Relaxed structures: IrCu2Al3

Films of IrCu2Al3 with (100) faces were cut to different thicknesses. Each has the bulk's composition, and bare surfaces. Indices refer to the conventional cell of the ordered crystal (Cmmm). On the cubic axes of the simpler crystal in which Cu and Ir aren't told apart, (100) is of the type {110}. The in-plane lattice was held at the bulk's, and all atoms relaxed.

The (100) surface of IrCu2Al3 (Cmmm), 4.2 Å film, relaxed in PBEsol (VASP):
12
Lattice="12.5514 0 0 0 2.9717 0 0 0 15.1024" pbc="T T F"
Al 2.045 0 6.407
Al 6.276 0 6.395
Al 10.506 0 6.407
Cu 4.124 1.486 6.52
Cu 8.428 1.486 6.52
Ir 0 1.486 6.704
Ir 6.276 1.486 8.398
Cu 2.152 1.486 8.583
Cu 10.399 1.486 8.583
Al 0 0 8.707
Al 4.23 0 8.696
Al 8.321 0 8.696

The (100) surface of IrCu2Al3 (Cmmm), 6.3 Å film, relaxed in PBEsol (VASP):
18
Lattice="12.5514 0 0 0 2.9717 0 0 0 17.2049" pbc="T T F"
Al 2.06 0 6.385
Al 10.492 0 6.385
Al 6.276 0 6.462
Cu 4.169 1.486 6.504
Cu 8.383 1.486 6.504
Ir 0 1.486 6.629
Al 0 0 8.602
Al 4.162 0 8.602
Al 8.39 0 8.602
Cu 2.125 1.486 8.602
Ir 6.276 1.486 8.602
Cu 10.426 1.486 8.602
Ir 0 1.486 10.576
Al 6.276 0 10.743
Cu 4.169 1.486 10.701
Cu 8.383 1.486 10.701
Al 2.06 0 10.82
Al 10.492 0 10.82

The (100) surface of IrCu2Al3 (Cmmm), 8.4 Å film, relaxed in PBEsol (VASP):
24
Lattice="12.5514 0 0 0 2.9717 0 0 0 19.3073" pbc="T T F"
Al 2.06 0 6.367
Al 6.276 0 6.436
Al 10.491 0 6.367
Cu 4.18 1.486 6.508
Cu 8.371 1.486 6.508
Ir 0 1.486 6.627
Al 0 0 8.608
Al 4.157 0 8.579
Al 8.394 0 8.579
Cu 2.104 1.486 8.575
Ir 6.276 1.486 8.614
Cu 10.447 1.486 8.575
Al 2.118 0 10.728
Al 6.276 0 10.7
Al 10.433 0 10.728
Ir 0 1.486 10.694
Cu 4.171 1.486 10.732
Cu 8.38 1.486 10.732
Ir 6.276 1.486 12.68
Cu 2.096 1.486 12.799
Cu 10.456 1.486 12.799
Al 0 0 12.872
Al 4.216 0 12.94
Al 8.336 0 12.94
